Computed properties of ZnCd3TeSe3 (R3m)

This crystal was built from CdTe (F-43m) by replacing 25% of the Cd by Zn in an ordered pattern, then replacing 75% of the Te by Se in an ordered pattern.

The geometry is from LDA (our DFT code, 420 eV cutoff) under symmetry constraints. Single-point runs followed with the hybrid HSE06 (VASP). Values from the machine-learned potential PET-OMat-S follow a separate relaxation.

Computing times, on virtual CPUs of a shared Intel Xeon (Granite Rapids) server
Method | k-points | One run
LDA (our DFT code) | 4×4×4 | 50 s on 1 CPU
r2SCAN+D3(BJ) (our DFT code) | 4×4×4 | 41 s on 1 CPU
HSE06 (VASP) | 2×2×2 | not given
PET-OMat-S | n/a | under 1 s on 1 CPU
One run is the wall time to compute the 8-atom cell from scratch, at fixed geometry with those k-points, plus any analysis of its bands, orbitals and charges, which differs between methods.

Spin-orbit coupling is left out of the properties listed below, though the crystal holds Te.

Property | LDA | HSE06 | PET-OMat-S
Band gap (eV) | 0.46 | 1.68 | n/a
Formation energy (eV/atom) | −0.503 | n/a | −0.582
Volume per atom (Å³) | 26.98 | n/a | 29.76
Bulk modulus (GPa) | 57 | n/a | 44
Harmonic-mean electron mass (m_e) | 0.049 | n/a | n/a

In LDA the gap is direct in this ordered cell; the valence edge is mainly Se p and Te p; the conduction edge is mainly Cd s and Se s.

At 0 K, LDA finds no imaginary vibration at the zone centre. Its LDA energy of mixing from ZnCd3Te4 and ZnCd3Se4 in the P-43m structure is +13 meV/atom.

The crystal is trigonal (R3m). Its primitive cell in JSON:
{"lattice_angstrom": [[4.2323, -0.0132, 4.251], [4.2323, 0.0132, -4.251], [0.0, 5.9986, -0.0187]], "species": ["Zn", "Cd", "Cd", "Cd", "Se", "Se", "Se", "Te"], "fractional": [[0.0095, 0.9905, 0.9905], [0.4906, 0.5094, 0.9931], [0.4906, 0.9931, 0.5094], [0.0069, 0.5094, 0.5094], [0.7624, 0.7612, 0.7612], [0.2388, 0.2376, 0.7612], [0.2388, 0.7612, 0.2376], [0.7622, 0.2378, 0.2378]]}